Relaxed structures: RbAuO

In RbAuO, a fraction x of the Rb atoms was replaced by Cs. Every composition used one cell of 12 atoms with 4 of these sites, and the atoms and the lattice relaxed.

RbAuO (I4/mmm), relaxed in HSE06 (our DFT code):
{"group": "I4/mmm", "cell": {"a": 10.043, "c": 5.882}, "sites": [["Au", "8h", 0.1479, 0.1479, 0.5], ["O", "8j", 0, 0.2849, 0.5], ["Rb", "8i", 0, 0.3084, 0]]}

RbAuO (I4/mmm), relaxed in r2SCAN (our DFT code):
{"group": "I4/mmm", "cell": {"a": 9.95, "c": 5.839}, "sites": [["Au", "8h", 0.1494, 0.1494, 0.5], ["O", "8j", 0, 0.2884, 0.5], ["Rb", "8i", 0, 0.306, 0]]}

RbAuO (I4/mmm), relaxed in r2SCAN+D3(BJ)-ATM (our DFT code):
{"group": "I4/mmm", "cell": {"a": 9.894, "c": 5.792}, "sites": [["Au", "8h", 0.1501, 0.1501, 0.5], ["O", "8j", 0, 0.2897, 0.5], ["Rb", "8i", 0, 0.3053, 0]]}

RbAuO (I4/mmm), relaxed in B3LYP (our DFT code):
{"group": "I4/mmm", "cell": {"a": 10.211, "c": 5.955}, "sites": [["Au", "8h", 0.1481, 0.1481, 0.5], ["O", "8j", 0, 0.2838, 0.5], ["Rb", "8i", 0, 0.3102, 0]]}

RbAuO (I4/mmm), relaxed in optB88-vdW (SIESTA):
{"group": "I4/mmm", "cell": {"a": 9.958, "c": 5.735}, "sites": [["Au", "8h", 0.1517, 0.1517, 0.5], ["O", "8j", 0, 0.2941, 0.5], ["Rb", "8i", 0, 0.3047, 0]]}

CsRb3Au4O4 (Imm2), relaxed in PBEsol (our DFT code):
{"group": "Imm2", "cell": {"a": 5.913, "b": 9.978, "c": 9.855}, "sites": [["Au", "4d", 0, 0.3516, 0.3491], ["Au", "4d", 0, 0.3527, 0.6479], ["Cs", "2a", 0, 0, 0.7054], ["O", "2b", 0, 0.5, 0.2092], ["O", "2b", 0, 0.5, 0.7886], ["O", "4d", 0, 0.2139, 0.4984], ["Rb", "2a", 0, 0, 0.3075], ["Rb", "4d", 0, 0.3065, 0.9993]]}

CsRb3Au4O4 (Imm2), relaxed in r2SCAN (our DFT code):
{"group": "Imm2", "cell": {"a": 5.956, "b": 10.087, "c": 9.938}, "sites": [["Au", "4d", 0, 0.3518, 0.3491], ["Au", "4d", 0, 0.353, 0.6478], ["Cs", "2a", 0, 0, 0.7045], ["O", "2b", 0, 0.5, 0.2103], ["O", "2b", 0, 0.5, 0.7877], ["O", "4d", 0, 0.2153, 0.4984], ["Rb", "2a", 0, 0, 0.3086], ["Rb", "4d", 0, 0.3071, 0.9991]]}

CsRbAu2O2 (Immm), relaxed in PBEsol (our DFT code):
{"group": "Immm", "cell": {"a": 6.006, "b": 9.848, "c": 10.098}, "sites": [["Au", "8l", 0, 0.3505, 0.3539], ["Cs", "4g", 0, 0.2972, 0], ["O", "4h", 0, 0.2098, 0.5], ["O", "4j", 0, 0.5, 0.2176], ["Rb", "4i", 0, 0, 0.3076]]}

CsRbAu2O2 (Immm), relaxed in r2SCAN (our DFT code):
{"group": "Immm", "cell": {"a": 6.058, "b": 9.928, "c": 10.227}, "sites": [["Au", "8l", 0, 0.3506, 0.3544], ["Cs", "4g", 0, 0.2981, 0], ["O", "4h", 0, 0.2109, 0.5], ["O", "4j", 0, 0.5, 0.2194], ["Rb", "4i", 0, 0, 0.3082]]}

CsRbAu2O2 (Immm), relaxed in r2SCAN+D3(BJ)-ATM (our DFT code):
{"group": "Immm", "cell": {"a": 6.017, "b": 9.866, "c": 10.164}, "sites": [["Au", "8l", 0, 0.3499, 0.3536], ["Cs", "4g", 0, 0.2967, 0], ["O", "4h", 0, 0.2095, 0.5], ["O", "4j", 0, 0.5, 0.2178], ["Rb", "4i", 0, 0, 0.3071]]}

CsRbAu2O2 (Immm), relaxed in B3LYP (our DFT code):
{"group": "Immm", "cell": {"a": 6.198, "b": 10.193, "c": 10.506}, "sites": [["Au", "8l", 0, 0.3519, 0.3557], ["Cs", "4g", 0, 0.3023, 0], ["O", "4h", 0, 0.2156, 0.5], ["O", "4j", 0, 0.5, 0.2241], ["Rb", "4i", 0, 0, 0.313]]}

CsRbAu2O2 (Immm), relaxed in optB88-vdW (SIESTA):
{"group": "Immm", "cell": {"a": 5.94, "b": 9.876, "c": 10.17}, "sites": [["Au", "8l", 0, 0.3481, 0.3504], ["Cs", "4g", 0, 0.2918, 0], ["O", "4h", 0, 0.205, 0.5], ["O", "4j", 0, 0.5, 0.2103], ["Rb", "4i", 0, 0, 0.3072]]}

Cs3RbAu4O4 (Imm2), relaxed in PBEsol (our DFT code):
{"group": "Imm2", "cell": {"a": 6.08, "b": 9.967, "c": 10.101}, "sites": [["Au", "4d", 0, 0.3517, 0.6476], ["Au", "4d", 0, 0.3526, 0.3556], ["Cs", "2a", 0, 0, 0.2968], ["Cs", "4d", 0, 0.2987, 0.001], ["O", "2b", 0, 0.5, 0.2187], ["O", "2b", 0, 0.5, 0.7837], ["O", "4d", 0, 0.2134, 0.5017], ["Rb", "2a", 0, 0, 0.6889]]}

Cs3RbAu4O4 (Imm2), relaxed in r2SCAN (our DFT code):
{"group": "Imm2", "cell": {"a": 6.142, "b": 10.066, "c": 10.219}, "sites": [["Au", "4d", 0, 0.3519, 0.647], ["Au", "4d", 0, 0.353, 0.356], ["Cs", "2a", 0, 0, 0.2977], ["Cs", "4d", 0, 0.2991, 0.0005], ["O", "2b", 0, 0.5, 0.2203], ["O", "2b", 0, 0.5, 0.7817], ["O", "4d", 0, 0.2148, 0.5017], ["Rb", "2a", 0, 0, 0.6897]]}

CsAuO (I4/mmm), relaxed in HSE06 (our DFT code):
{"group": "I4/mmm", "cell": {"a": 10.309, "c": 6.237}, "sites": [["Au", "8h", 0.1441, 0.1441, 0.5], ["Cs", "8i", 0, 0.303, 0], ["O", "8j", 0, 0.2775, 0.5]]}

CsAuO (I4/mmm), relaxed in r2SCAN+D3(BJ)-ATM (our DFT code):
{"group": "I4/mmm", "cell": {"a": 10.153, "c": 6.172}, "sites": [["Au", "8h", 0.1462, 0.1462, 0.5], ["Cs", "8i", 0, 0.2992, 0], ["O", "8j", 0, 0.2823, 0.5]]}
